Relaxed structures: HfSeTe

A uniaxial stress strained HfSeTe along [010]. Positive strain is tensile. Indices refer to the conventional cell of the ordered crystal (C2/m). On the hexagonal axes of the simpler crystal in which Se and Te aren't told apart, [010] is of the type <11-20>. The atoms and the rest of the lattice relaxed, so that the only stress is the imposed one.

HfSeTe (C2/m), relaxed in PBE+D3(BJ):
{"group": "C2/m", "cell": {"a": 14.238, "b": 3.805, "c": 6.589, "beta": 115.81}, "sites": [["Hf", "4i", 0.25, 0.5, 0.2406], ["Se", "4i", 0.1286, 0.5, 0.7986], ["Te", "4i", 0.1079, 0, 0.2863]]}

HfSeTe (C2/m), -0.5% uniaxial strain along [010], relaxed in PBE+D3(BJ):
{"group": "C2/m", "cell": {"a": 14.261, "b": 3.787, "c": 6.594, "beta": 115.9}, "sites": [["Hf", "4i", 0.25, 0.5, 0.2406], ["Se", "4i", 0.1284, 0.5, 0.7985], ["Te", "4i", 0.1078, 0, 0.2861]]}

HfSeTe (C2/m), -1% uniaxial strain along [010], relaxed in PBE+D3(BJ):
{"group": "C2/m", "cell": {"a": 14.286, "b": 3.768, "c": 6.6, "beta": 116.0}, "sites": [["Hf", "4i", 0.25, 0, 0.7406], ["Se", "4i", 0.1282, 0, 0.2983], ["Te", "4i", 0.1077, 0.5, 0.786]]}

HfSeTe (C2/m), -1.5% uniaxial strain along [010], relaxed in PBE+D3(BJ):
{"group": "C2/m", "cell": {"a": 14.311, "b": 3.749, "c": 6.606, "beta": 116.09}, "sites": [["Hf", "4i", 0.25, 0, 0.7405], ["Se", "4i", 0.1279, 0, 0.2982], ["Te", "4i", 0.1076, 0.5, 0.7858]]}

HfSeTe (C2/m), -1.5% uniaxial strain along [010], other dimensions held, relaxed in PBE+D3(BJ):
{"group": "C2/m", "cell": {"a": 14.239, "b": 3.749, "c": 6.587, "beta": 115.78}, "sites": [["Hf", "4i", 0.25, 0, 0.7407], ["Se", "4i", 0.1276, 0, 0.2991], ["Te", "4i", 0.1071, 0.5, 0.7867]]}
